Relaxed structures: CoSi

In CoSi, every Si atom was replaced by Al or Ge. Each began in the structure of CoSi, and the atoms and the lattice relaxed within its symmetry.

CoSi (P213), relaxed in PBE (GPAW):
{"group": "P2_13", "cell": {"a": 4.441}, "sites": [["Co", "4a", 0.1452, 0.1452, 0.1452], ["Si", "4a", 0.1568, 0.3432, 0.6568]]}

CoSi (P213), relaxed in MS2 (VASP):
{"group": "P2_13", "cell": {"a": 4.378}, "sites": [["Co", "4a", 0.1461, 0.1461, 0.1461], ["Si", "4a", 0.1565, 0.3435, 0.6565]]}

CoSi (P213), relaxed in PW91 (SIESTA):
{"group": "P2_13", "cell": {"a": 4.445}, "sites": [["Co", "4a", 0.145, 0.145, 0.145], ["Si", "4a", 0.1569, 0.3431, 0.6569]]}

CoGe (P213), relaxed in PBE (GPAW):
{"group": "P2_13", "cell": {"a": 4.639}, "sites": [["Co", "4a", 0.1362, 0.1362, 0.1362], ["Ge", "4a", 0.1604, 0.3396, 0.6604]]}

CoGe (P213), relaxed in MS2 (VASP):
{"group": "P2_13", "cell": {"a": 4.565}, "sites": [["Co", "4a", 0.1384, 0.1384, 0.1384], ["Ge", "4a", 0.16, 0.34, 0.66]]}

CoGe (P213), relaxed in PW91 (SIESTA):
{"group": "P2_13", "cell": {"a": 4.655}, "sites": [["Co", "4a", 0.1358, 0.1358, 0.1358], ["Ge", "4a", 0.1606, 0.3394, 0.6606]]}

CoAl (P213), held on the lattice of CoSi, relaxed in PBE (GPAW):
{"group": "P2_13", "cell": {"a": 4.441}, "sites": [["Al", "4a", 0.1555, 0.3445, 0.6555], ["Co", "4a", 0.145, 0.145, 0.145]]}

CoAl (P213), held on the lattice of CoSi, relaxed in PBEsol (VASP):
{"group": "P2_13", "cell": {"a": 4.387}, "sites": [["Al", "4a", 0.1556, 0.3444, 0.6556], ["Co", "4a", 0.1452, 0.1452, 0.1452]]}

CoAl (P213), held on the lattice of CoSi, relaxed in MS2 (VASP):
{"group": "P2_13", "cell": {"a": 4.378}, "sites": [["Al", "4a", 0.1561, 0.3439, 0.6561], ["Co", "4a", 0.1444, 0.1444, 0.1444]]}

CoAl (P213), held on the lattice of CoSi, relaxed in PW91 (SIESTA):
{"group": "P2_13", "cell": {"a": 4.445}, "sites": [["Al", "4a", 0.1555, 0.3445, 0.6555], ["Co", "4a", 0.145, 0.145, 0.145]]}
